Relaxed structures: AlBNP

In AlBNP, a fraction x of the P atoms was replaced by Sb. Every composition used one cell of 12 atoms with 3 of these sites, and the atoms and the lattice relaxed.

AlBNSb (P-6m2), relaxed in PBE+D3(BJ) (GPAW) (doubtful):
{"group": "P-6m2", "cell": {"a": 3.468, "c": 6.134}, "sites": [["Al", "1b", 0, 0, 0.5], ["B", "1a", 0, 0, 0], ["N", "1f", "2/3", "1/3", 0.5], ["Sb", "1c", "1/3", "2/3", 0]]}
